Computed properties of WSi5C6 (P3m1)

This crystal was derived from MoSi5C6 (P3m1; itself made from SiC by substitution) by replacing Mo by W.

Structure relaxed by PBEsol in the program Quantum ESPRESSO. Relaxed separately: the machine-learned potential SevenNet-l3i5.

Computing times, on virtual CPUs of a shared server
Method | k-points | One run
PBEsol (Quantum ESPRESSO) | 12×12×2 | 80 s on 8 CPUs
r2SCAN (GPAW) | 12×12×2 | not given
HSEsol (VASP) | 7×7×1 | not given
SevenNet-l3i5 | n/a | under 1 s on 1 CPU
One run is the wall time to compute the 12-atom cell from scratch, at fixed geometry with those k-points, plus any analysis of its bands, orbitals and charges, which differs between methods.

The density of states is a broadened average over interpolated bands, and can be 20% or more from the value at the Fermi level itself. The formation energy's elemental references include diamond-cubic C.

Trigonal, P3m1 (No. 156), with a = 3.084 Å, c = 15.633 Å
C 1a (0, 0, 0.8663), 1a (0, 0, 0.3835), 1b (1/3, 2/3, 0.7057), 1c (2/3, 1/3, 0.2231), 1c (2/3, 1/3, 0.5449), 1b (1/3, 2/3, 0.0279)
Si 1b (1/3, 2/3, 0.8274), 1c (2/3, 1/3, 0.3446), 1c (2/3, 1/3, 0.6665), 1a (0, 0, 0.5054), 1a (0, 0, 0.9886)
W 1b (1/3, 2/3, 0.1623)

Property | Method and value
Formation energy (eV/atom) | PBEsol gives −0.067, SevenNet-l3i5 gives −0.083
Volume per atom (Å³) | PBEsol gives 10.73, SevenNet-l3i5 gives 10.93
Bulk modulus (GPa) | SevenNet-l3i5 gives 214
Density of states within 0.4 eV of E_F (states/eV per atom) | PBEsol gives 0.18

It has no band gap in PBEsol.

At 0 K, SevenNet-l3i5 finds no imaginary vibration in a supercell of 48 atoms.